Relaxed structures: HfTa2Nb2N5

In HfTa2Nb2N5, every Ta atom was replaced by V, Zr or Mo. Each began in the structure of HfTa2Nb2N5, and the atoms and the lattice relaxed within its symmetry.

HfZr2Nb2N5 (I4mm), held on the lattice of HfTa2Nb2N5, relaxed in PBEsol (VASP):
{"group": "I4mm", "cell": {"a": 3.097, "c": 22.32}, "sites": [["Hf", "2a", 0, 0, 0.7025], ["N", "2a", 0, 0, 0.1998], ["N", "2a", 0, 0, 0.4015], ["N", "2a", 0, 0, 0.6027], ["N", "2a", 0, 0, 0.7992], ["N", "2a", 0, 0, 0.9973], ["Nb", "2a", 0, 0, 0.3011], ["Nb", "2a", 0, 0, 0.5015], ["Zr", "2a", 0, 0, 0.0962], ["Zr", "2a", 0, 0, 0.8983]]}
